Trigonal CdHg3S2Te2 from first principles

The starting structure is that of HgTe (F-43m), with 1/2 of the Te replaced by S and 1/4 of the Hg replaced by Cd in one ordered arrangement.

Method
We optimised the atoms and lattice with plane-wave r2SCAN in our DFT code, keeping the symmetry. For comparison we relaxed it with PBEsol (our DFT code) and the machine-learned potential MACE-MPA-0+D3(BJ).

Computing times, on virtual CPUs of a shared AMD EPYC server
Method | k-points | One run
r2SCAN (our DFT code) | 7×7×7 | 2.9 min on 1 CPU
r2SCAN (VASP) | 7×7×7 | not given
PBEsol (our DFT code) | 7×7×7 | 1.7 min on 1 CPU
rMS-RPBEl (VASP) | 7×7×7 | not given
r2SCAN+SOC (our DFT code) | 7×7×7 | 2.7 min on 2 CPUs
HSE06 (our DFT code) | 4×4×4 | 2.4 min on 2 CPUs
MACE-MPA-0+D3(BJ) | n/a | under 1 s on 1 CPU
One run is the wall time to compute the 8-atom cell from scratch, at fixed geometry with those k-points, plus any analysis of its bands, orbitals and charges, which differs between methods. Semilocal runs correct the energies, forces and stresses of HSE06 (our DFT code) for a coarse k-mesh, and a single run's time leaves them out.

The formation energy's elemental references include the S8 molecule.

Properties
Property | r2SCAN | PBEsol | MACE-MPA-0+D3(BJ)
Formation energy (eV/atom) | −0.262 | −0.192 | −0.180
Volume per atom (Å³) | 30.53 | 29.66 | 30.61
Bulk modulus (GPa) | n/a | 48 | 43
Shear modulus (GPa) | n/a | 14 | 11
Debye temperature from elasticity (K) | n/a | 150 | 137
Highest TO phonon at Γ (cm⁻¹) | n/a | 264 | 254

It has no band gap in r2SCAN. It has none in HSE06 either.

Stability
At 0 K, PBEsol finds no imaginary vibration at the zone centre.

Structure
The crystal is trigonal (R3m). Its primitive cell in extended XYZ format, in Å:
8
Lattice="2.2085 3.8252 0 -2.2085 3.8252 0 0 -2.5501 14.4574" pbc="T T T"
S 0 2.55 4.326
S 0 5.1 1.048
Cd 0 0 10.831
Te 0 5.1 11.944
Te 0 0 8.014
Hg 0 0 0.329
Hg 0 2.55 6.87
Hg 0 5.1 3.625

Cd has 4 Te at 2.78 to 2.82 Å.